Relaxed structures: NiSnSb2

In NiSnSb2, one Ni atom in 7 was replaced by Fe or In. All runs used one cell of 28 atoms, in which the atoms and the lattice relaxed.

NiSnSb2 (R3m), relaxed in LDA (VASP):
{"group": "R3m", "cell": {"a": 4.173, "c": 21.439}, "sites": [["Ni", "3a", 0, 0, 0.0053], ["Sb", "3a", 0, 0, 0.3595], ["Sb", "3a", 0, 0, 0.8929], ["Sn", "3a", 0, 0, 0.4923]]}

NiSnSb2 (R3m), relaxed in TPSS (VASP):
{"group": "R3m", "cell": {"a": 4.246, "c": 21.801}, "sites": [["Ni", "3a", 0, 0, 0.9946], ["Sb", "3a", 0, 0, 0.1073], ["Sb", "3a", 0, 0, 0.6405], ["Sn", "3a", 0, 0, 0.5076]]}

Fe substituting for Ni in NiSnSb2 (R3m), 1 in 7, relaxed in LDA (VASP):
{"group": "R3", "cell": {"a": 10.938, "c": 21.447}, "sites": [["Fe", "3a", 0, 0, 0.0098], ["Ni", "9b", 0.0674, 0.4962, 0.3391], ["Ni", "9b", 0.1251, 0.6918, 0.0048], ["Sb", "3a", 0, 0, 0.3598], ["Sb", "3a", 0, 0, 0.8979], ["Sb", "9b", 0.0524, 0.2425, 0.5604], ["Sb", "9b", 0.065, 0.2464, 0.0236], ["Sb", "9b", 0.142, 0.7093, 0.8923], ["Sb", "9b", 0.1868, 0.7522, 0.3604], ["Sn", "3a", 0, 0, 0.4937], ["Sn", "9b", 0.0438, 0.2387, 0.1572], ["Sn", "9b", 0.1429, 0.7101, 0.4918]]}

Fe substituting for Ni in NiSnSb2 (R3m), 1 in 7, relaxed in TPSS (VASP):
{"group": "R3", "cell": {"a": 11.083, "c": 21.732}, "sites": [["Fe", "3a", 0, 0, 0.01], ["Ni", "9b", 0.0606, 0.5031, 0.3403], ["Ni", "9b", 0.1209, 0.6884, 0.0051], ["Sb", "3a", 0, 0, 0.3589], ["Sb", "3a", 0, 0, 0.8974], ["Sb", "9b", 0.0552, 0.2439, 0.561], ["Sb", "9b", 0.0671, 0.2469, 0.0233], ["Sb", "9b", 0.1421, 0.7084, 0.8921], ["Sb", "9b", 0.1962, 0.7619, 0.3598], ["Sn", "3a", 0, 0, 0.4941], ["Sn", "9b", 0.0434, 0.2405, 0.1574], ["Sn", "9b", 0.1418, 0.7085, 0.4909]]}

In substituting for Ni in NiSnSb2 (R3m), 1 in 7, relaxed in LDA (VASP):
{"group": "R3", "cell": {"a": 10.945, "c": 21.742}, "sites": [["In", "3a", 0, 0, 0.9823], ["Ni", "9b", 0.0798, 0.8326, 0.6663], ["Ni", "9b", 0.151, 0.0241, 0.328], ["Sb", "3a", 0, 0, 0.1161], ["Sb", "3a", 0, 0, 0.6448], ["Sb", "9b", 0.043, 0.7734, 0.3025], ["Sb", "9b", 0.0495, 0.8132, 0.7766], ["Sb", "9b", 0.0603, 0.3905, 0.6384], ["Sb", "9b", 0.1486, 0.4426, 0.1037], ["Sn", "3a", 0, 0, 0.5135], ["Sn", "9b", 0.0588, 0.8077, 0.1724], ["Sn", "9b", 0.1368, 0.4205, 0.5097]]}

In substituting for Ni in NiSnSb2 (R3m), 1 in 7, relaxed in TPSS (VASP):
{"group": "R3", "cell": {"a": 11.146, "c": 22.019}, "sites": [["In", "3a", 0, 0, 0.9795], ["Ni", "9b", 0.0806, 0.8331, 0.6667], ["Ni", "9b", 0.1484, 0.0234, 0.3269], ["Sb", "3a", 0, 0, 0.1156], ["Sb", "3a", 0, 0, 0.6461], ["Sb", "9b", 0.043, 0.7728, 0.3031], ["Sb", "9b", 0.05, 0.813, 0.7776], ["Sb", "9b", 0.0564, 0.387, 0.6387], ["Sb", "9b", 0.1496, 0.4437, 0.1034], ["Sn", "3a", 0, 0, 0.5139], ["Sn", "9b", 0.0603, 0.8096, 0.1724], ["Sn", "9b", 0.1362, 0.4191, 0.5096]]}
